Relaxed structures: Mg2AgCd

A uniaxial stress strained Mg2AgCd along [111]. Positive strain is tensile. The atoms and the rest of the lattice relaxed, so that the only stress is the imposed one.

Mg2AgCd (Fm-3m), -2% uniaxial strain along [111], relaxed in PBEsol (GPAW):
{"group": "R-3m", "cell": {"a": 4.758, "c": 11.381}, "sites": [["Ag", "3b", 0, 0, 0.5], ["Cd", "3a", 0, 0, 0], ["Mg", "6c", 0, 0, 0.2505]]}

Mg2AgCd (Fm-3m), -2% uniaxial strain along [111], relaxed in LDA (SIESTA):
{"group": "R-3m", "cell": {"a": 4.697, "c": 11.236}, "sites": [["Ag", "3b", 0, 0, 0.5], ["Cd", "3a", 0, 0, 0], ["Mg", "6c", 0, 0, 0.2505]]}

Mg2AgCd (Fm-3m), -1% uniaxial strain along [111], relaxed in PBEsol (GPAW):
{"group": "R-3m", "cell": {"a": 4.75, "c": 11.497}, "sites": [["Ag", "3b", 0, 0, 0.5], ["Cd", "3a", 0, 0, 0], ["Mg", "6c", 0, 0, 0.2503]]}

Mg2AgCd (Fm-3m), -1% uniaxial strain along [111], relaxed in LDA (SIESTA):
{"group": "R-3m", "cell": {"a": 4.689, "c": 11.35}, "sites": [["Ag", "3b", 0, 0, 0.5], ["Cd", "3a", 0, 0, 0], ["Mg", "6c", 0, 0, 0.2502]]}

Mg2AgCd (Fm-3m), +1% uniaxial strain along [111], relaxed in PBEsol (GPAW):
{"group": "R-3m", "cell": {"a": 4.733, "c": 11.73}, "sites": [["Ag", "3b", 0, 0, 0.5], ["Cd", "3a", 0, 0, 0], ["Mg", "6c", 0, 0, 0.2497]]}

Mg2AgCd (Fm-3m), +1% uniaxial strain along [111], relaxed in LDA (SIESTA):
{"group": "R-3m", "cell": {"a": 4.674, "c": 11.58}, "sites": [["Ag", "3b", 0, 0, 0.5], ["Cd", "3a", 0, 0, 0], ["Mg", "6c", 0, 0, 0.2498]]}

Mg2AgCd (Fm-3m), +2% uniaxial strain along [111], relaxed in PBEsol (GPAW):
{"group": "R-3m", "cell": {"a": 4.725, "c": 11.846}, "sites": [["Ag", "3b", 0, 0, 0.5], ["Cd", "3a", 0, 0, 0], ["Mg", "6c", 0, 0, 0.2494]]}

Mg2AgCd (Fm-3m), +2% uniaxial strain along [111], relaxed in LDA (SIESTA):
{"group": "R-3m", "cell": {"a": 4.666, "c": 11.694}, "sites": [["Ag", "3b", 0, 0, 0.5], ["Cd", "3a", 0, 0, 0], ["Mg", "6c", 0, 0, 0.2495]]}

Mg2AgCd (Fm-3m), +2% uniaxial strain along [111], other dimensions held, relaxed in PBEsol (GPAW):
{"group": "R-3m", "cell": {"a": 4.741, "c": 11.846}, "sites": [["Ag", "3b", 0, 0, 0.5], ["Cd", "3a", 0, 0, 0], ["Mg", "6c", 0, 0, 0.2495]]}

Mg2AgCd (Fm-3m), +2% uniaxial strain along [111], other dimensions held, relaxed in LDA (SIESTA):
{"group": "R-3m", "cell": {"a": 4.681, "c": 11.694}, "sites": [["Ag", "3b", 0, 0, 0.5], ["Cd", "3a", 0, 0, 0], ["Mg", "6c", 0, 0, 0.2496]]}
